Relaxed structures: BAs

Hydrostatic pressure was applied to BAs. The atoms and the lattice relaxed at each pressure.

BAs (F-43m), at 2.5 GPa, relaxed in PBEsol (Quantum ESPRESSO):
{"group": "F-43m", "cell": {"a": 4.741}, "sites": [["As", "4a", 0, 0, 0], ["B", "4c", 0.25, 0.25, 0.25]]}

BAs (F-43m), at 2.5 GPa, relaxed in r2SCAN (GPAW):
{"group": "F-43m", "cell": {"a": 4.758}, "sites": [["As", "4a", 0, 0, 0], ["B", "4c", 0.25, 0.25, 0.25]]}

BAs (F-43m), at 2.5 GPa, relaxed in PBE+D3 (CP2K):
{"group": "F-43m", "cell": {"a": 4.765}, "sites": [["As", "4a", 0, 0, 0], ["B", "4c", 0.25, 0.25, 0.25]]}

BAs (F-43m), at 5 GPa, relaxed in PBEsol (Quantum ESPRESSO):
{"group": "F-43m", "cell": {"a": 4.716}, "sites": [["As", "4a", 0, 0, 0], ["B", "4c", 0.25, 0.25, 0.25]]}

BAs (F-43m), at 5 GPa, relaxed in r2SCAN (GPAW):
{"group": "F-43m", "cell": {"a": 4.733}, "sites": [["As", "4a", 0, 0, 0], ["B", "4c", 0.25, 0.25, 0.25]]}

BAs (F-43m), at 5 GPa, relaxed in PBE+D3 (CP2K):
{"group": "F-43m", "cell": {"a": 4.738}, "sites": [["As", "4a", 0, 0, 0], ["B", "4c", 0.25, 0.25, 0.25]]}

BAs (F-43m), at 10 GPa, relaxed in PBEsol (Quantum ESPRESSO):
{"group": "F-43m", "cell": {"a": 4.67}, "sites": [["As", "4a", 0, 0, 0], ["B", "4c", 0.25, 0.25, 0.25]]}

BAs (F-43m), at 10 GPa, relaxed in r2SCAN (GPAW):
{"group": "F-43m", "cell": {"a": 4.688}, "sites": [["As", "4a", 0, 0, 0], ["B", "4c", 0.25, 0.25, 0.25]]}

BAs (F-43m), at 10 GPa, relaxed in PBE+D3 (CP2K):
{"group": "F-43m", "cell": {"a": 4.689}, "sites": [["As", "4a", 0, 0, 0], ["B", "4c", 0.25, 0.25, 0.25]]}
